Orthorhombic NbSe5 from first principles

The starting structure is a calculated one from the Alexandria database (agm002239915).

How was it computed?
We optimised the atoms and lattice with plane-wave r2SCAN+D3(BJ) in our DFT code, keeping the symmetry. We then ran the hybrid HSE06+D3(BJ) (our DFT code) and the hybrid HISS (our DFT code) on the result. For comparison we relaxed it with rVV10 (our DFT code).

Computing times, on virtual CPUs of a shared AMD EPYC server
Method | k-points | One run
r2SCAN+D3(BJ) (our DFT code) | 8×8×2 | 1.7 min on 1 CPU
r2SCAN+D3(BJ) (VASP) | 8×8×2 | not given
rVV10 (our DFT code) | 8×8×2 | 72 s on 1 CPU
r2SCAN (our DFT code) | 8×8×2 | 66 s on 2 CPUs
HSE06+D3(BJ) (our DFT code) | 8×8×2 | 75 s on 8 CPUs
HISS (our DFT code) | 8×8×2 | 62 s on 8 CPUs
One run is the wall time to compute the 12-atom cell from scratch, at fixed geometry with those k-points, plus any analysis of its bands, orbitals and charges, which differs between methods.

HSE06+D3(BJ) tends to make a metal's bands too wide and its moments too large, so a GGA is often nearer to measurement. HISS tends to make a metal's bands too wide and its moments too large, so a GGA is often nearer to measurement. HISS is a doubly range-separated hybrid on PBE, with exact exchange only at middle range. The density of states is a broadened average over interpolated bands, and can be 20% or more from the value at the Fermi level itself.

Where are the atoms?
{"space_group": "Cmcm (No. 63)", "abc_angstrom": [3.518, 13.532, 12.487], "angles": [90, 90, 90], "sites": [["Se", "4c", 0, 0.1596, 0.25], ["Se", "8f", 0, 0.7095, 0.0627], ["Se", "8f", 0, 0.4255, 0.1573], ["Nb", "4c", 0, 0.1972, 0.75]]}

What does the calculation predict?
Property | Method and value
Formation energy (eV/atom) | r2SCAN+D3(BJ) gives −0.472, rVV10 gives −0.368
Volume per atom (Å³) | r2SCAN+D3(BJ) gives 24.77, rVV10 gives 25.75
Density of states within 0.4 eV of E_F (states/eV per atom) | r2SCAN+D3(BJ) gives 0.37, HSE06+D3(BJ) gives 0.28, rVV10 gives 0.45, HISS gives 0.26
Highest phonon at Γ (cm⁻¹) | rVV10 gives 299

It has no band gap in r2SCAN+D3(BJ), and the states at the Fermi level are mainly Se p and Nb d. It has none in HSE06+D3(BJ) or HISS either. With 11×11×3 k-points in place of 8×8×2, r2SCAN+D3(BJ) gives a density of states within 0.4 eV of E_F of 0.32 states/eV per atom.

What is known of its stability?
At 0 K, rVV10 finds it unstable against strain.